ZrNb2Si6 (C222)

This crystal was built from ZrMo2Si6 (C222; itself made from TiMo2Si6 by substitution) by replacing Mo by Nb.

We optimised the atoms and lattice with plane-wave r2SCAN in our DFT code, keeping the symmetry. For comparison we relaxed it with the hybrid HSE06 (our DFT code) and PBEsol (our DFT code).

Computing times, on virtual CPUs of a shared AMD EPYC server
Method | k-points | One run
r2SCAN (our DFT code) | 8×8×5 | 72 s on 1 CPU
PBEsol (our DFT code) | 8×8×5 | 35 s on 1 CPU
MS1 (VASP) | 8×8×5 | not given
r2SCAN+rVV10 (our DFT code) | 8×8×5 | 49 s on 1 CPU
HSE06 (our DFT code) | 8×8×5 | 96 s on 4 CPUs
PBEsol+DMFT (w2dynamics) | 8×8×6 | not given
One run is the wall time to compute the 9-atom cell from scratch, at fixed geometry with those k-points, plus any analysis of its bands, orbitals and charges, which differs between methods. DMFT's k-points and times are for primitive cells, which can have fewer atoms, and one run covers its bands and all the iterations of its loop.

The resistivity is only the part that phonons cause in a perfect, ordered crystal, by the Boltzmann equation with harmonic phonons and no thermal expansion. In tests, half of 74 compounds measured 1.1 to 2 times r2SCAN's value, or 1.2 to 2.1 times PBEsol's, in part from their defects. A quarter measured more, carbides often several times as much, and a few about a third less than was computed. The mean over directions is the inverse of the mean conductivity, and is near a polycrystal's value. HSE06 tends to make a metal's bands too wide and its moments too large, so a GGA is often nearer to measurement.

The crystal is orthorhombic (C222). Its primitive cell in POSCAR format:
ZrNb2Si6
1.0
2.4419 -4.1917 0
2.4419 4.1917 0
0 0 6.6745
Si Zr Nb
6 1 2
Direct
0.1551 0.8449 0.5
0.1565 0.3208 0.1619
0.6792 0.8435 0.8381
0.8449 0.1551 0.5
0.8435 0.6792 0.1619
0.3208 0.1565 0.8381
0.5 0.5 0.5
0.5 0 0.1676
0 0.5 0.8324

Formation energy (eV/atom): r2SCAN gives −0.525, HSE06 gives −0.605, PBEsol gives −0.658
Volume per atom (Å³): r2SCAN gives 15.18, HSE06 gives 15.04, PBEsol gives 14.95
Resistivity from phonons at 300 K (mean over directions), in μΩ cm: r2SCAN gives 16.8, PBEsol gives 15.9
Bulk modulus (GPa): PBEsol gives 171

It has no band gap in r2SCAN. It has none in HSE06 either. Dynamical mean-field theory (PBEsol+DMFT in w2dynamics; U = 3 eV and J = 0.48 eV on Nb d) describes the paramagnet at 600 K. Such results depend on U and J. The paramagnet is a Fermi liquid. It has a mass enhancement of 1.0 and no large unscreened d moment.

At 0 K, r2SCAN finds no imaginary vibration in a supercell of 162 atoms.